Relaxed structures: SnGe5

Films of SnGe5 were cut with (001) or (010) faces. Hydrogen caps every broken bond. Indices refer to the conventional cell of the ordered crystal (P21/m). On the cubic axes of the simpler crystal in which Ge and Sn aren't told apart, (001) is of the type {111} and (010) is of the type {110}. The in-plane lattice was held at the bulk's, and all atoms relaxed.

SnGe5 (P21/m), relaxed in rev-vdW-DF2 (CP2K):
{"group": "P2_1/m", "cell": {"a": 7.281, "b": 4.198, "c": 10.25, "beta": 90.19}, "sites": [["Ge", "2e", 0.0858, 0.75, 0.9648], ["Ge", "2e", 0.2657, 0.25, 0.3711], ["Ge", "2e", 0.2674, 0.25, 0.6148], ["Ge", "2e", 0.4191, 0.75, 0.288], ["Ge", "2e", 0.4194, 0.75, 0.0419], ["Sn", "2e", 0.0864, 0.75, 0.7035]]}

The (001) surface of SnGe5 (P21/m), 10.1 Å film, hydrogen-capped, relaxed in r2SCAN (our DFT code):
16
Lattice="4.1208 0 0 0 7.1568 0 0 0 23.8819" pbc="T T F"
H 3.091 2.044 6.585
H 1.03 5.095 6.716
Ge 3.091 1.911 8.118
Ge 1.03 5.232 8.252
Sn 1.03 0.594 8.937
Ge 3.091 4.146 9.069
Ge 3.091 4.143 11.528
Ge 1.03 0.586 11.565
Ge 3.091 6.527 12.316
Ge 1.03 2.969 12.354
Ge 1.03 2.967 14.813
Sn 3.091 6.518 14.945
Ge 3.091 1.881 15.63
Ge 1.03 5.201 15.764
H 3.091 2.018 17.166
H 1.03 5.069 17.297

The (001) surface of SnGe5 (P21/m), 10.1 Å film, hydrogen-capped, relaxed in PBEsol (our DFT code):
16
Lattice="4.1206 0 0 0 7.1526 0 0 0 23.8819" pbc="T T F"
H 3.09 2.038 6.577
H 1.03 5.095 6.71
Ge 3.09 1.908 8.123
Ge 1.03 5.228 8.26
Sn 1.03 0.592 8.95
Ge 3.09 4.142 9.078
Ge 3.09 4.14 11.535
Ge 1.03 0.587 11.572
Ge 1.03 2.968 12.347
Ge 3.09 6.522 12.309
Ge 1.03 2.966 14.804
Sn 3.09 6.517 14.932
Ge 3.09 1.88 15.622
Ge 1.03 5.2 15.759
H 3.09 2.013 17.171
H 1.03 5.07 17.305

The (001) surface of SnGe5 (P21/m), 10.1 Å film, hydrogen-capped, relaxed in rev-vdW-DF2 (CP2K):
16
Lattice="4.1976 0 0 0 7.2805 0 0 0 23.8819" pbc="T T F"
H 3.148 2.082 6.51
H 1.049 5.178 6.639
Ge 3.148 1.944 8.064
Ge 1.049 5.321 8.196
Sn 1.049 0.604 8.892
Ge 3.148 4.217 9.037
Ge 3.148 4.218 11.533
Ge 1.049 0.593 11.558
Ge 1.049 3.018 12.349
Ge 3.148 6.642 12.324
Ge 1.049 3.019 14.845
Sn 3.148 6.631 14.99
Ge 3.148 1.915 15.686
Ge 1.049 5.291 15.818
H 3.148 2.057 17.242
H 1.049 5.153 17.371

The (010) surface of SnGe5 (P21/m), 8.2 Å film, hydrogen-capped, relaxed in r2SCAN (our DFT code):
36
Lattice="10.0886 0.0004 0 -0.0154 7.1568 0 0 0 21.9567" pbc="T T F"
H 3.486 5.835 6.334
H 6.643 1.239 6.547
H 3.2 2.687 6.74
H 9.809 0.011 6.775
H 0.066 3.522 6.761
H 6.755 4.998 6.777
Sn 2.952 6.566 7.8
Ge 3.768 1.904 7.94
Ge 6.207 1.931 7.851
Ge 7.187 4.156 7.993
Ge 0.34 6.501 8.011
Ge 9.632 4.18 8.053
Sn 7.1 0.61 9.931
Ge 3.845 5.27 9.905
Ge 9.73 0.617 9.979
Ge 0.441 2.977 9.99
Ge 2.926 2.999 9.96
Ge 6.296 5.255 9.975
Ge 3.777 1.902 11.981
Ge 7.147 4.158 11.997
Ge 9.632 4.18 11.967
Ge 0.343 6.54 11.978
Sn 2.973 6.547 12.026
Ge 6.228 1.887 12.052
Ge 9.734 0.656 13.946
Ge 0.441 2.977 13.904
Ge 2.886 3.002 13.963
Ge 6.305 5.253 14.017
Ge 3.866 5.226 14.106
Sn 7.121 0.591 14.156
H 3.318 2.159 15.18
H 10.008 3.635 15.196
H 6.873 4.47 15.217
H 0.264 7.146 15.182
H 3.43 5.918 15.41
H 6.587 1.322 15.623

The (010) surface of SnGe5 (P21/m), 8.2 Å film, hydrogen-capped, relaxed in PBEsol (our DFT code):
36
Lattice="10.0674 -0.0015 0 -0.0168 7.1526 0 0 0 21.9567" pbc="T T F"
H 3.484 5.822 6.339
H 6.638 1.223 6.541
H 3.18 2.689 6.733
H 9.787 0.017 6.766
H 0.081 3.515 6.753
H 6.731 5.001 6.767
Sn 2.946 6.561 7.809
Ge 3.757 1.901 7.942
Ge 6.195 1.925 7.853
Ge 7.172 4.151 7.991
Ge 0.339 6.498 8.015
Ge 9.614 4.176 8.053
Sn 7.083 0.608 9.932
Ge 3.835 5.267 9.908
Ge 9.709 0.616 9.981
Ge 0.438 2.975 9.992
Ge 2.918 2.996 9.962
Ge 6.285 5.251 9.975
Ge 3.766 1.9 11.982
Ge 6.216 1.884 12.048
Ge 7.133 4.155 11.995
Ge 9.613 4.176 11.965
Ge 0.342 6.535 11.976
Sn 2.968 6.543 12.025
Ge 9.712 0.653 13.942
Ge 0.436 2.975 13.903
Ge 2.879 3 13.965
Ge 6.294 5.25 14.014
Sn 7.105 0.59 14.148
Ge 3.856 5.226 14.104
H 3.319 2.15 15.19
H 9.97 3.636 15.204
H 6.871 4.462 15.223
H 0.264 7.134 15.19
H 3.413 5.928 15.415
H 6.567 1.329 15.618

The (010) surface of SnGe5 (P21/m), 8.2 Å film, hydrogen-capped, relaxed in rev-vdW-DF2 (CP2K):
36
Lattice="10.2501 -0.0061 0 -0.0203 7.2805 0 0 0 21.9567" pbc="T T F"
H 3.543 5.928 6.269
H 6.757 1.249 6.491
H 9.965 0.008 6.714
H 3.247 2.731 6.679
H 0.071 3.577 6.701
H 6.854 5.082 6.715
Sn 2.998 6.674 7.741
Ge 6.307 1.96 7.804
Ge 3.825 1.933 7.891
Ge 7.298 4.225 7.943
Ge 9.786 4.245 8.004
Ge 0.344 6.615 7.963
Sn 7.212 0.616 9.916
Ge 2.973 3.049 9.945
Ge 3.899 5.363 9.886
Ge 9.883 0.62 9.964
Ge 0.446 3.029 9.975
Ge 6.394 5.342 9.959
Ge 3.836 1.933 11.998
Ge 7.257 4.225 12.012
Ge 9.784 4.245 11.982
Ge 0.346 6.655 11.993
Sn 3.018 6.658 12.041
Ge 6.331 1.911 12.071
Ge 9.886 0.66 13.994
Ge 0.444 3.03 13.953
Ge 2.931 3.05 14.014
Ge 6.405 5.342 14.066
Sn 7.232 0.6 14.216
Ge 3.923 5.315 14.152
H 3.376 2.193 15.242
H 0.264 7.266 15.242
H 10.159 3.698 15.256
H 6.982 4.543 15.278
H 3.473 6.026 15.466
H 6.687 1.346 15.688
